Crystal record: BaRhAl6 (P4/mmm)

This crystal was modelled from BaAuAl6 (P4/mmm) by replacing Au by Rh.

We optimised the atoms and lattice with plane-wave r2SCAN in our DFT code, keeping the symmetry. For comparison we relaxed it with PBEsol (our DFT code) and the machine-learned potential PET-OMAD-S.

Computing times, on virtual CPUs of a shared AMD EPYC server
Method | k-points | One run
r2SCAN (our DFT code) | 8×8×4 | 30 s on 1 CPU
PBEsol (our DFT code) | 8×8×4 | 18 s on 1 CPU
rSCAN (GPAW) | 8×8×4 | not given
HSE06 (our DFT code) | 7×7×3 | 43 s on 2 CPUs
PET-OMAD-S | n/a | under 1 s on 1 CPU
One run is the wall time to compute the 8-atom cell from scratch, at fixed geometry with those k-points, plus any analysis of its bands, orbitals and charges, which differs between methods.

The resistivity is only the part that phonons cause in a perfect, ordered crystal, by the Boltzmann equation with harmonic phonons and no thermal expansion. In tests, half of 74 compounds measured 1.1 to 2 times r2SCAN's value, or 1.2 to 2.1 times PBEsol's, in part from their defects. A quarter measured more, carbides often several times as much, and a few about a third less than was computed. The mean over directions is the inverse of the mean conductivity, and is near a polycrystal's value.

The crystal is tetragonal (P4/mmm). Its primitive cell in extended XYZ format, in Å:
8
Lattice="4.3622 0 0 0 4.3622 0 0 0 8.6026" pbc="T T T"
Al 2.181 2.181 1.33
Al 2.181 2.181 7.272
Al 0 2.181 2.956
Al 0 2.181 5.646
Al 2.181 0 2.956
Al 2.181 0 5.646
Ba 0 0 0
Rh 0 0 4.301

Formation energy (eV/atom): r2SCAN gives −0.450, PBEsol gives −0.413, PET-OMAD-S gives −0.371
Volume per atom (Å³): r2SCAN gives 20.46, PBEsol gives 20.06, PET-OMAD-S gives 20.12
Resistivity from phonons at 300 K (mean over directions), in μΩ cm: r2SCAN gives 17.1, PBEsol gives 15.3
Bulk modulus (GPa): PBEsol gives 78, PET-OMAD-S gives 70

It has no band gap in r2SCAN, and the states at the Fermi level are mainly Al p. It has none in HSE06 either.

At 0 K, r2SCAN finds no imaginary vibration in a supercell of 144 atoms.